Magnetic moments of Mn3Al9Si (P63/mmc)

The starting structure is Materials Project mp-15819.

VASP relaxed the atoms and the lattice in PBE, with PBE PAW potentials (Al, Si, Mn_pv), a 520 eV cutoff, Gaussian smearing of 0.1 eV and 4×4×4 k-points along the computed cell's own vectors. The spins are collinear and spin–orbit coupling is left out, so no moment has an orbital part. An atom's moment is the part within a sphere round it, so the atoms' moments needn't add up to the cell's. In a test, a search of spin orders like the one below ended with antiparallel spins for three in four known antiferromagnets, and with parallel ones for seven in eight ferromagnets.

Computing times, on virtual CPUs of a shared Intel Xeon server
Method | k-points | Work | Runs | Total CPU time
PBE (VASP) | 4×4×4 | 1 cell of 26 atoms, relaxed | 4 | 5.6 h
A total includes any relaxation, mostly from another method's geometry, and further runs for band edges, spin states, other properties or references, whose cells and meshes can differ.

The PBE formation energy is against the pure elements, each relaxed by the same method, and has no fitted corrections. In a test on known compounds, such values lay typically 0.05 eV per atom from measured enthalpies, and over 0.18 in one case of ten. It doesn't show whether the crystal is stable against other compounds.

The crystal is hexagonal, P63/mmc (No. 194), with a = 7.476 Å, c = 7.648 Å. These and the sites are of the conventional cell, and the computed one has 26 atoms.

Element | Site | Position | Spin moment in PBE (μB)
Al | 12k | 0.1983, 0.3965, 0.0643 | 0.00
Al | 6h | 0.5422, 0.0844, 1/4 | 0.00
Si | 2a | 0, 0, 0 | 0.00
Mn | 6h | 0.2417, 0.1208, 1/4 | 0.00

Net spin moment of the 26-atom cell: PBE gives 0.02 μB
Formation energy: PBE gives −0.270 eV/atom
Volume: PBE gives 14.24 Å³ per atom

In PBE the state given has no atom with a moment of 0.1 μB or more, and no gap or one of under 0.1 eV. Its spins started with sizes of 4 μB on Mn. The crystal was first relaxed from a start with parallel spins, and two other patterns of signs were then tried at that geometry. The first state is the one given. The nearest other had antiparallel spins that cancel, and lay within 1 meV per atom of Mn of it, above or below. So small a difference leaves the true order open. The relaxation kept the symmetry of the atoms and their starting spins. Any distortions of under 0.02 Å were then averaged out.

The measured lattice constant a is 7.503 Å (Kazennov et al., 2010; one of 2 reports), while PBE gives 7.476 Å. The measured lattice constant c is 7.745 Å (quoted by Trambly de Laissardière, 2002; one of 2 reports), while PBE gives 7.648 Å.